Computed properties of Ca2CuSnN (P4/mmm)

Ca2CuSnN was built from Ca2MgSnN (P4/mmm) by replacing Mg by Cu.

We optimised the atoms and lattice with plane-wave r2SCAN in our DFT code, keeping the symmetry. For comparison we relaxed it with PBEsol (our DFT code).

Computing times, on virtual CPUs of a shared AMD EPYC server
Method | k-points | One run
r2SCAN (our DFT code) | 7×7×8 | 32 s on 1 CPU
PBEsol (our DFT code) | 7×7×8 | 22 s on 1 CPU
r2SCAN+D3(BJ) (VASP) | 7×7×8 | not given
HSE06 (our DFT code) | 6×6×7 | 65 s on 2 CPUs
One run is the wall time to compute the 5-atom cell from scratch, at fixed geometry with those k-points, plus any analysis of its bands, orbitals and charges, which differs between methods.

A machine-learned potential finds that this structure, once disturbed, distorts and gains at least 8 meV per atom. The plasma energy is the unscreened one, from the bands' slopes on the Fermi surface, which was sampled on a fine grid of its own, and not on the k-mesh. It is not the plasmon's energy, which is shifted by transitions between bands. Among metals that have been measured, Drude fits to optical data mostly come within 10% of such values for simple and noble metals. They are up to about 40% lower for transition metals and their compounds, and lower still for strongly correlated ones. The mean over directions is a root mean square. The product ρλ of resistivity and mean free path follows from the Fermi surface alone, which was sampled on a fine grid of its own, and not on the k-mesh. It assumes one mean free path λ for all electrons, and gives neither ρ nor λ by itself. The smaller it is, the less resistivity a thin film's or wire's surfaces add. As a guide to real films it is rough: among metals that have been measured, fits to resistivity against thickness match it for some, and are larger for most, at times tenfold. The mean over directions is a harmonic one.

The crystal is tetragonal (P4/mmm). Its primitive cell in JSON:
{"lattice_angstrom": [[5.1686, 0.0, 0.0], [0.0, 5.1686, 0.0], [0.0, 0.0, 3.726]], "species": ["N", "Cu", "Ca", "Ca", "Sn"], "fractional": [[0.0, 0.0, 0.5], [0.0, 0.0, 0.0], [0.0, 0.5, 0.5], [0.5, 0.0, 0.5], [0.5, 0.5, 0.0]]}

Property | r2SCAN | PBEsol
Formation energy (eV/atom) | −0.514 | −0.500
Volume per atom (Å³) | 19.91 | 19.32
Drude plasma energy (mean over directions), in eV | 3.22 | 3.35
Resistivity times mean free path, ρλ (mean over directions), in 10⁻¹⁶ Ω m² | 19.8 | 18.4

It has no band gap in r2SCAN, and the states at the Fermi level are mainly Sn p and N p. It has none in HSE06 either.

At 0 K, PBEsol finds no imaginary vibration at the zone centre, though the machine-learned potential MACE-MPA-0 finds it unstable, with imaginary vibration at the zone centre (down to 46i cm⁻¹).